Relaxed structures: TiSSe

In a sheet of TiSSe, a fraction x of the Ti atoms was replaced by Sn. Every composition used one cell of 9 atoms with 3 of these sites, and the atoms and the in-plane lattice relaxed.

A sheet of Ti2SnS3Se3, relaxed in PBEsol (GPAW):
9
Lattice="0 6.1499 0 -5.326 -3.075 0 0 0 16.0143" pbc="T T F"
S -5.325 -3.074 6.515
S -3.551 -0.002 6.515
S -1.777 3.076 6.515
Ti -1.775 1.025 7.727
Ti 0 4.1 7.727
Sn -3.551 -2.05 8.172
Se -1.57 -0.907 9.476
Se -3.551 1.813 9.476
Se -0.205 2.168 9.476

A sheet of TiSn2S3Se3, relaxed in PBEsol (GPAW):
9
Lattice="0 6.3504 0 -5.4996 -3.1752 0 0 0 16.0479" pbc="T T F"
S -3.666 0 6.526
S -0.001 0 6.526
S -1.833 3.175 6.526
Ti -1.833 1.058 7.582
Sn -3.666 -2.117 8.058
Sn 0 4.234 8.058
Se -1.833 -0.827 9.49
Se -3.466 2.001 9.49
Se -0.2 2.001 9.49
